Crystal record: PtNi3Si2 (P4mm)

The starting structure is a calculated one from the Open Quantum Materials Database.

Structure relaxed by r2SCAN in our DFT code. Relaxed separately: the hybrid HSE06 (our DFT code).

Computing times, on virtual CPUs of a shared AMD EPYC server
Method | k-points | One run
r2SCAN (our DFT code) | 10×10×6 | 62 s on 1 CPU
MS2 (VASP) | 10×10×6 | not given
mBEEF (VASP) | 10×10×6 | not given
HSE06 (our DFT code) | 8×8×5 | 93 s on 2 CPUs
PBEsol+DMFT (w2dynamics) | 16×16×10 | not given
One run is the wall time to compute the 6-atom cell from scratch, at fixed geometry with those k-points, plus any analysis of its bands, orbitals and charges, which differs between methods. DMFT's k-points and times are for primitive cells, which can have fewer atoms, and one run covers its bands and all the iterations of its loop.

The properties listed below are for a state with no moment on Ni. The plasma energy is the unscreened one, from the bands' slopes on the Fermi surface, which was sampled on a fine grid of its own, and not on the k-mesh. It is not the plasmon's energy, which is shifted by transitions between bands. Among metals that have been measured, Drude fits to optical data mostly come within 10% of such values for simple and noble metals. They are up to about 40% lower for transition metals and their compounds, and lower still for strongly correlated ones. The mean over directions is a root mean square. Spin-orbit coupling can matter with Pt: in tests on metals with 5d elements, it lowered the plasma energy by 5% typically and 17% at most. The resistivity is only the part that phonons cause in a perfect, ordered crystal, by the Boltzmann equation with harmonic phonons and no thermal expansion. In tests, half of 74 compounds measured 1.1 to 2 times r2SCAN's value, or 1.2 to 2.1 times PBEsol's, in part from their defects. A quarter measured more, carbides often several times as much, and a few about a third less than was computed. Spin-orbit coupling is left out, and can matter with Pt: in tests with Ta, W, Re, Ir and Pt, leaving it out put the resistivity 4 to 36% low. The mean over directions is the inverse of the mean conductivity, and is near a polycrystal's value. HSE06 tends to make a metal's bands too wide and its moments too large, so a GGA is often nearer to measurement.

Property | Method and value
Formation energy (eV/atom) | r2SCAN gives −0.562, HSE06 gives −0.649
Volume per atom (Å³) | r2SCAN gives 12.01, HSE06 gives 11.90
Resistivity from phonons at 300 K (mean over directions), in μΩ cm | r2SCAN gives 16.0
Drude plasma energy (mean over directions), in eV | r2SCAN gives 3.51

It has no band gap in r2SCAN. It has none in HSE06 either. Dynamical mean-field theory (PBEsol+DMFT in w2dynamics; U = 8.5 eV and J = 0.93 eV on Ni d) describes the paramagnet at 600 K. Such results depend on U and J. The paramagnet is a Fermi liquid. It has a mass enhancement of 1.2 and no large unscreened d moment.

At 0 K, r2SCAN finds no imaginary vibration in a supercell of 192 atoms.

The crystal is tetragonal (P4mm). Its primitive cell in JSON:
{"lattice_angstrom": [[3.4835, 0.0, 0.0], [0.0, 3.4835, 0.0], [0.0, 0.0, 5.9372]], "species": ["Si", "Si", "Ni", "Ni", "Ni", "Pt"], "fractional": [[0.0, 0.0, 0.6163], [0.5, 0.5, 0.1153], [0.0, 0.0, 0.0007], [0.5, 0.0, 0.3577], [0.0, 0.5, 0.3577], [0.5, 0.5, 0.7277]]}